Computed properties of AuCu2GeTe4 (Ama2)

This crystal was built from AuCu2GeTe4 (I-42m) by rearranging the Cu and Au atoms into a pattern of space group Ama2.

Structure relaxed by r2SCAN in the program VASP. Relaxed separately: PBEsol (Quantum ESPRESSO) and the machine-learned potential SevenNet-0.

Computing times, on virtual CPUs of a shared Intel Xeon server
Method | k-points | One run
r2SCAN (VASP) | 4×4×4 | not given
r2SCAN (GPAW) | 4×4×4 | 5.2 min on 8 CPUs
PBEsol (Quantum ESPRESSO) | 4×4×4 | not given
SevenNet-0 | n/a | under 1 s on 1 CPU
One run is the wall time to compute the 16-atom cell from scratch, at fixed geometry with those k-points, plus any analysis of its bands, orbitals and charges, which differs between methods.

The density of states is a broadened average over interpolated bands, and can be 20% or more from the value at the Fermi level itself. The k-mesh alone can make changes of about 3% in the density of states, so its trend here is hardly resolved.

{"space_group": "Ama2 (No. 40)", "abc_angstrom": [8.492, 8.488, 12.195], "angles": [90, 90, 90], "sites": [["Cu", "4a", 0, 0, 0.5028], ["Au", "4a", 0, 0, 0.9969], ["Ge", "4b", 0.25, 0.25, 0.2499], ["Te", "4b", 0.25, 0.0026, 0.6206], ["Te", "4b", 0.75, 0.011, 0.1307], ["Te", "8c", 0.5065, 0.2383, 0.3743], ["Cu", "4b", 0.25, 0.2421, 0.7504]]}

Property | r2SCAN | PBEsol | SevenNet-0
Formation energy (eV/atom) | −0.109 | −0.011 | −0.141
Volume per atom (Å³) | 27.47 | 27.07 | 28.24
Bulk modulus (GPa) | n/a | n/a | 52
Density of states within 0.4 eV of E_F (states/eV per atom) | 0.40 | 0.41 | n/a

It has no band gap in r2SCAN, and the states at the Fermi level are mainly Te p and Cu d.

At 0 K, SevenNet-0 finds no imaginary vibration at the zone centre. In r2SCAN another ordering, of space group Fmm2, lies 8 meV/atom lower.